Relaxed structures: Ba6Ni5O15

Hydrostatic pressure was applied to Ba6Ni5O15. The atoms and the lattice relaxed at each pressure.

Ba6Ni5O15 (R32), spin-polarized, relaxed in BEEF-vdW (VASP):
{"group": "R32", "cell": {"a": 10.03, "c": 12.992}, "sites": [["Ba", "9d", 0, 0.6494, 0], ["Ba", "9e", 0, 0.336, 0.5], ["Ni", "3a", 0, 0, 0], ["Ni", "6c", 0, 0, 0.2102], ["Ni", "6c", 0, 0, 0.4049], ["O", "9e", 0, 0.8545, 0.5], ["O", "18f", 0.0071, 0.1516, 0.6868], ["O", "18f", 0.0124, 0.8582, 0.123]]}

Ba6Ni5O15 (R32), at 3 GPa, spin-polarized, relaxed in r2SCAN (VASP):
{"group": "R32", "cell": {"a": 9.832, "c": 12.654}, "sites": [["Ba", "9d", 0, 0.6488, 0], ["Ba", "9e", 0, 0.3355, 0.5], ["Ni", "3a", 0, 0, 0], ["Ni", "6c", 0, 0, 0.2103], ["Ni", "6c", 0, 0, 0.4049], ["O", "9e", 0, 0.8546, 0.5], ["O", "18f", 0.0076, 0.1515, 0.6864], ["O", "18f", 0.0131, 0.8583, 0.1236]]}

Ba6Ni5O15 (R32), at 3 GPa, spin-polarized, relaxed in PBEsol (VASP):
{"group": "R32", "cell": {"a": 9.704, "c": 12.64}, "sites": [["Ba", "9d", 0, 0.6499, 0], ["Ba", "9e", 0, 0.3358, 0.5], ["Ni", "3a", 0, 0, 0], ["Ni", "6c", 0, 0, 0.2108], ["Ni", "6c", 0, 0, 0.405], ["O", "9e", 0, 0.8524, 0.5], ["O", "18f", 0.0063, 0.1526, 0.6868], ["O", "18f", 0.0078, 0.8552, 0.1226]]}

Ba6Ni5O15 (R32), at 3 GPa, spin-polarized, relaxed in BEEF-vdW (VASP):
{"group": "R32", "cell": {"a": 9.918, "c": 12.892}, "sites": [["Ba", "9d", 0, 0.6492, 0], ["Ba", "9e", 0, 0.3358, 0.5], ["Ni", "3a", 0, 0, 0], ["Ni", "6c", 0, 0, 0.2106], ["Ni", "6c", 0, 0, 0.4051], ["O", "9e", 0, 0.8531, 0.5], ["O", "18f", 0.0072, 0.153, 0.6863], ["O", "18f", 0.0109, 0.8564, 0.1233]]}

Ba6Ni5O15 (R32), at 6 GPa, spin-polarized, relaxed in r2SCAN (VASP):
{"group": "R32", "cell": {"a": 9.747, "c": 12.581}, "sites": [["Ba", "9d", 0, 0.6485, 0], ["Ba", "9e", 0, 0.3354, 0.5], ["Ni", "3a", 0, 0, 0], ["Ni", "6c", 0, 0, 0.2105], ["Ni", "6c", 0, 0, 0.4051], ["O", "9e", 0, 0.8535, 0.5], ["O", "18f", 0.0077, 0.1527, 0.686], ["O", "18f", 0.0124, 0.8572, 0.1238]]}

Ba6Ni5O15 (R32), at 6 GPa, spin-polarized, relaxed in PBEsol (VASP):
{"group": "R32", "cell": {"a": 9.62, "c": 12.566}, "sites": [["Ba", "9d", 0, 0.6497, 0], ["Ba", "9e", 0, 0.3355, 0.5], ["Ni", "3a", 0, 0, 0], ["Ni", "6c", 0, 0, 0.2112], ["Ni", "6c", 0, 0, 0.4052], ["O", "9e", 0, 0.8512, 0.5], ["O", "18f", 0.0065, 0.1538, 0.6864], ["O", "18f", 0.007, 0.8541, 0.1229]]}

Ba6Ni5O15 (R32), at 6 GPa, spin-polarized, relaxed in BEEF-vdW (VASP):
{"group": "R32", "cell": {"a": 9.82, "c": 12.802}, "sites": [["Ba", "9d", 0, 0.649, 0], ["Ba", "9e", 0, 0.3357, 0.5], ["Ni", "3a", 0, 0, 0], ["Ni", "6c", 0, 0, 0.211], ["Ni", "6c", 0, 0, 0.4052], ["O", "9e", 0, 0.8518, 0.5], ["O", "18f", 0.0073, 0.1543, 0.6858], ["O", "18f", 0.01, 0.8551, 0.1236]]}

Ba6Ni5O15 (R32), at 9 GPa, spin-polarized, relaxed in r2SCAN (VASP) (doubtful: two programs disagree under PBEsol):
{"group": "R32", "cell": {"a": 9.67, "c": 12.515}, "sites": [["Ba", "9d", 0, 0.6484, 0], ["Ba", "9e", 0, 0.3353, 0.5], ["Ni", "3a", 0, 0, 0], ["Ni", "6c", 0, 0, 0.2108], ["Ni", "6c", 0, 0, 0.4052], ["O", "9e", 0, 0.8525, 0.5], ["O", "18f", 0.0078, 0.1537, 0.6857], ["O", "18f", 0.0116, 0.8561, 0.124]]}

Ba6Ni5O15 (R32), at 9 GPa, spin-polarized, relaxed in PBEsol (VASP) (doubtful: two programs disagree under PBEsol):
{"group": "R32", "cell": {"a": 9.544, "c": 12.498}, "sites": [["Ba", "9d", 0, 0.6495, 0], ["Ba", "9e", 0, 0.3353, 0.5], ["Ni", "3a", 0, 0, 0], ["Ni", "6c", 0, 0, 0.2115], ["Ni", "6c", 0, 0, 0.4053], ["O", "9e", 0, 0.8501, 0.5], ["O", "18f", 0.0064, 0.8531, 0.1231], ["O", "18f", 0.0067, 0.155, 0.686]]}

Ba6Ni5O15 (R32), at 9 GPa, spin-polarized, relaxed in BEEF-vdW (VASP):
{"group": "R32", "cell": {"a": 9.733, "c": 12.722}, "sites": [["Ba", "9d", 0, 0.6489, 0], ["Ba", "9e", 0, 0.3356, 0.5], ["Ni", "3a", 0, 0, 0], ["Ni", "6c", 0, 0, 0.2114], ["Ni", "6c", 0, 0, 0.4054], ["O", "9e", 0, 0.8507, 0.5], ["O", "18f", 0.0074, 0.1555, 0.6854], ["O", "18f", 0.0091, 0.854, 0.1238]]}
